Computed properties of Ti2Al5 (R-3m)

The starting structure is that of Al (Fm-3m), with 2/7 of the Al replaced by Ti in one ordered arrangement.

How was it computed?
We optimised the atoms and lattice with plane-wave PBEsol in VASP, keeping the symmetry. For comparison we relaxed it with the machine-learned potential MACE-MPA-0.

Computing times, on virtual CPUs of a shared server
Method | k-points | One run
PBEsol (VASP) | 15×15×15 | 3.6 min on 2 CPUs
TPSS (VASP) | 15×15×15 | 35 min on 6 CPUs
MACE-MPA-0 | n/a | under 1 s on 1 CPU
One run is the wall time to compute the 7-atom cell from scratch, at fixed geometry with those k-points, plus any analysis of its bands, orbitals and charges, which differs between methods.

The density of states is a broadened average over interpolated bands, and can be 20% or more from the value at the Fermi level itself. The k-mesh alone can make changes of about 3% in the density of states, so its trend here is hardly resolved.

Where are the atoms?
data_Ti2Al5
_symmetry_space_group_name_H-M 'R-3m'
_symmetry_Int_Tables_number 166
_cell_length_a 2.878
_cell_length_b 2.878
_cell_length_c 48.073
_cell_angle_alpha 90
_cell_angle_beta 90
_cell_angle_gamma 120
loop_
_atom_site_label
_atom_site_fract_x
_atom_site_fract_y
_atom_site_fract_z
Al1 0 0 0.4294
Al2 0 0 0.2852
Al3 0 0 0
Ti1 0 0 0.1436

What does the calculation predict?
Formation energy (eV/atom): PBEsol gives −0.073, MACE-MPA-0 gives −0.068
Bulk modulus (GPa): MACE-MPA-0 gives 93
Density of states within 0.4 eV of E_F (states/eV per atom): PBEsol gives 0.65

What is known of its stability?
At 0 K, MACE-MPA-0 finds no imaginary vibration in a supercell of 28 atoms.